Relaxed structures: CrCl2

In CrCl2, every Cr atom was replaced by Ni or Pd. Each began in the structure of CrCl2, and the atoms and the lattice relaxed within its symmetry.

CrCl2 (Pnn2), spin-polarized, relaxed in LDA (VASP):
{"group": "Pnn2", "cell": {"a": 5.664, "b": 6.055, "c": 3.349}, "sites": [["Cl", "4c", 0.23, 0.8356, 0.5024], ["Cr", "2a", 0, 0, 0.9952]]}

NiCl2 (P42nm), spin-polarized, relaxed in LDA (VASP):
{"group": "P4_2nm", "cell": {"a": 5.418, "c": 3.411}, "sites": [["Cl", "4c", 0.1946, 0.8054, 0.4998], ["Ni", "2a", 0, 0, 0.0005]]}

PdCl2 (P42/mnm), unstable to distortion according to a learned potential, relaxed in LDA (VASP):
{"group": "P4_2/mnm", "cell": {"a": 5.677, "c": 3.679}, "sites": [["Cl", "4f", 0.1947, 0.8053, 0.5], ["Pd", "2a", 0, 0, 0]]}

PdCl2 (Pnnm), held on the lattice of CrCl2, relaxed in LDA (VASP):
{"group": "Pnnm", "cell": {"a": 5.664, "b": 6.054, "c": 3.349}, "sites": [["Cl", "4g", 0.2243, 0.8238, 0], ["Pd", "2b", 0, 0, 0.5]]}
